Monoclinic HgN2 from first principles

The starting structure is a calculated one from the Alexandria database (agm005541702).

Structure relaxed by PBEsol in the program Quantum ESPRESSO. Also run on that structure: the hybrid HSE06 (VASP) and MVS (VASP). Relaxed separately: r2SCAN (VASP).

Computing times, on virtual CPUs of a shared Intel Xeon server
Method | k-points | One run
PBEsol (Quantum ESPRESSO) | 14×14×5 | 2 min on 2 CPUs
MVS (VASP) | 14×14×5 | not given
r2SCAN (VASP) | 14×14×5 | not given
r2SCANh (VASP) | 8×8×3 | not given
HSE06 (VASP) | 8×8×3 | not given
RPA@r2SCAN (VASP) | n/a | not given
One run is the wall time to compute the 3-atom cell from scratch, at fixed geometry with those k-points, plus any analysis of its bands, orbitals and charges, which differs between methods. The RPA's time for a cell covers about twenty starts of its program, on the primitive cell and several k-meshes, which count as one run.

Spin-orbit coupling is left out of the properties listed below, though the crystal holds Hg. MVS is the meta-GGA “made very simple”, a forerunner of SCAN.

The crystal is monoclinic (C2/m). Its primitive cell in POSCAR format:
HgN2
1.0
1.6793 -2.8737 -0.2568
1.6793 2.8737 -0.2568
-1.6371 0 8.0332
N Hg
2 1
Direct
0.0965 0.0965 0.57
0.9035 0.9035 0.43
0 0 0

Property | Method and value
Band gap (eV) | PBEsol gives 0.66, HSE06 gives 0.93, MVS gives 0.00, r2SCAN gives 0.98
Formation energy (eV/atom) | PBEsol gives 0.107, r2SCAN gives 0.060
Volume per atom (Å³) | PBEsol gives 25.04, r2SCAN gives 24.93
Harmonic-mean electron mass (m_e) | PBEsol gives 0.151, r2SCAN gives 0.193
Harmonic-mean hole mass (m_e) | PBEsol gives 0.49, r2SCAN gives 0.46
Highest TO phonon at Γ (cm⁻¹) | PBEsol gives 2375, r2SCAN gives 2479

In PBEsol the gap is indirect; the valence edge is mainly Hg s; the conduction edge is mainly Hg p and N p. In GPAW, PBEsol gives a band gap of 0.50 eV. PBEsol in the program VASP has no result, as its relaxation didn't settle in 14 steps. The machine-learned potential SevenNet-0 has no result, as it relaxes the parent to another structure.

At 0 K, PBEsol finds a vibration that is very soft or unstable. In PBEsol it is unstable against its elements. The RPA's numerical error is about 5 meV per atom in a crystal with a clear gap and 15 in one without, or at times three times that, so it doesn't resolve smaller differences. In RPA@r2SCAN (VASP), at the PBEsol geometry and so with some strain energy, this crystal's formation energy from the elements is 0.053 eV/atom.